Tetragonal La4NiCo2O10 from first principles

The starting structure is that of La4Ni3O10 (I4/mmm), with the Ni on one of its sites replaced by Co.

VASP relaxed the atoms and the lattice in PBE+U, with PBE PAW potentials (O, Co, Ni_pv, La), a 520 eV cutoff, Gaussian smearing of 0.05 eV, U = 3.32 eV on Co d, U = 6.2 eV on Ni d and 6×6×6 k-points along the computed cell's own vectors. r2SCAN was run once at that geometry, with no U, from the same starting spins. The spins are collinear and spin–orbit coupling is left out, so no moment has an orbital part. An atom's moment is the part within a sphere round it, so the atoms' moments needn't add up to the cell's. In a test, such moments on V to Ni lay typically 0.2 to 0.4 μB from measured ordered moments.

Computing times, on virtual CPUs of a shared server
Method | k-points | Work | Runs | Total CPU time
PBE+U (VASP) | 6×6×6 | 1 cell of 17 atoms, relaxed | 20 | 43 h
r2SCAN (VASP) | 6×6×6 | 1 cell of 17 atoms, fixed geometry | 1 | 5.9 h
A total includes any relaxation, mostly from another method's geometry, and further runs for band edges, spin states, other properties or references, whose cells and meshes can differ.

In a metal, r2SCAN tends to overstate moments. The PBE+U formation energy is against the pure elements, each relaxed by the same method but with no U on Co or Ni. It includes the fitted corrections of Wang et al. (2021) that the Materials Project uses: −0.687 eV for each O, −1.638 eV for each Co and −2.541 eV for each Ni. In a test on known compounds, such values lay typically 0.05 eV per atom from measured enthalpies, and over 0.18 in one case of ten. It doesn't show whether the crystal is stable against other compounds.

Net spin moment of the 17-atom cell: PBE+U gives 2.00 μB, r2SCAN gives 2.01 μB
Formation energy: PBE+U gives −2.760 eV/atom
Volume: PBE+U gives 12.16 Å³ per atom

In PBE+U the state given has parallel spins, and no gap or one of under 0.1 eV. Its spins started with sizes of 0.6 μB on Co and 1 μB on Ni. The crystal was first relaxed from a start with parallel spins, and two other patterns of signs were then tried at that geometry. Both ended with much the same moments as the first. An order that wasn't tried may lie lower. While the symmetry was kept, the lowest of these states had partly filled d levels and no gap. So it was relaxed again with no symmetry, which lets the d orbitals fill otherwise. That lowered it by 73 meV per atom, and gave the structure and values here. The orders weren't compared again. Any distortions of under 0.02 Å were then averaged out.

The crystal is tetragonal (I4/mmm). Its 17-atom cell in fractional coordinates:
a, b, c = 3.849, 3.849, 14.216 Å; α, β, γ = 97.78°, 82.22°, 90°
O 0.2173 0.7851 0.5709
O 0.7875 0.2149 0.4305
O 0.3608 0.1416 0.284
O 0.144 0.3584 0.7175
O 0.644 0.8584 0.7175
O 0.8608 0.6416 0.284
O 0.0765 0.9259 0.8525
O 0.0024 0.5 0.0007
O 0.9282 0.0741 0.149
O 0.5024 0 0.0007
Co 0.1434 0.8589 0.7186
Co 0.8613 0.1411 0.2828
Ni 0.0024 0 0.0007
La 0.3038 0.6986 0.3978
La 0.7009 0.3014 0.6036
La 0.4362 0.5662 0.1331
La 0.5686 0.4338 0.8684

Spin moments in μB, in the same order of atoms:
PBE+U: 0.00 0.00 −0.03 −0.03 −0.03 −0.03 −0.02 −0.02 −0.02 −0.02 0.29 0.29 1.64 0.00 0.00 0.00 0.00
r2SCAN: 0.00 0.00 −0.02 −0.02 −0.02 −0.02 0.00 0.03 0.00 0.03 0.32 0.31 1.42 0.00 0.00 0.00 0.00